Relaxed structures: PbSiCl6

In PbSiCl6, every Cl atom was replaced by Br or I. Each began in the structure of PbSiCl6, and the atoms and the lattice relaxed within its symmetry.

PbSiBr6 (C2), held on the lattice of PbSiCl6, relaxed in PBE+D3(BJ) (VASP):
{"group": "C2", "cell": {"a": 6.685, "b": 11.986, "c": 6.089, "beta": 113.16}, "sites": [["Br", "4c", 0.2102, 0.314, 0.2667], ["Br", "4c", 0.2162, 0.1501, 0.7732], ["Br", "4c", 0.2483, 0.032, 0.2758], ["Pb", "2a", 0, 0.8413, 0], ["Si", "2a", 0, 0.1665, 0]]}
